Crystal record: YScPt2Ga10 (Pmmm)

This crystal was derived from YScNi2Ga10 (Pmmm; itself made from ScCoGa5 by substitution) by replacing Ni by Pt.

Method
VASP relaxed the cell in LDA, with PBE PAW potentials (Sc_sv, Ga_d, Y_sv, Pt), a 450 eV cutoff, Gaussian smearing of 0.1 eV. A copy was also relaxed with the machine-learned potential PET-OMat-S.

Computing times, on virtual CPUs of a shared server
Method | k-points | One run
LDA (VASP) | 8×5×4 | 2.7 min on 6 CPUs
r2SCAN (VASP) | 8×5×4 | 6.5 min on 12 CPUs
PET-OMat-S | n/a | under 1 s on 1 CPU
One run is the wall time to compute the 14-atom cell from scratch, at fixed geometry with those k-points, plus any analysis of its bands, orbitals and charges, which differs between methods.

The density of states is a broadened average over interpolated bands, and can be 20% or more from the value at the Fermi level itself.

Structure
The crystal is orthorhombic (Pmmm). Its primitive cell in fractional coordinates:
a, b, c = 4.25, 6.615, 8.502 Å; α, β, γ = 90°, 90°, 90°
Sc 0 0 0
Pt 0 0.5 0
Pt 0 0.5 0.5
Ga 0.5 0.2861 0
Ga 0.5 0.7139 0
Ga 0 0.2899 0.2467
Ga 0 0.7101 0.2467
Ga 0.5 0 0.2436
Ga 0.5 0.2939 0.5
Ga 0.5 0.7061 0.5
Ga 0 0.2899 0.7533
Ga 0 0.7101 0.7533
Ga 0.5 0 0.7564
Y 0 0 0.5

Properties
Method | Formation energy (eV/atom) | Volume per atom (Å³) | Bulk modulus (GPa) | Density of states within 0.4 eV of E_F (states/eV per atom)
LDA | −0.586 | 17.07 | n/a | 0.34
PET-OMat-S | −0.545 | 18.46 | 82 | n/a

It has no band gap in LDA.

Stability
At 0 K, PET-OMat-S finds it unstable, with imaginary vibration in a supercell of 56 atoms (down to 27i cm⁻¹).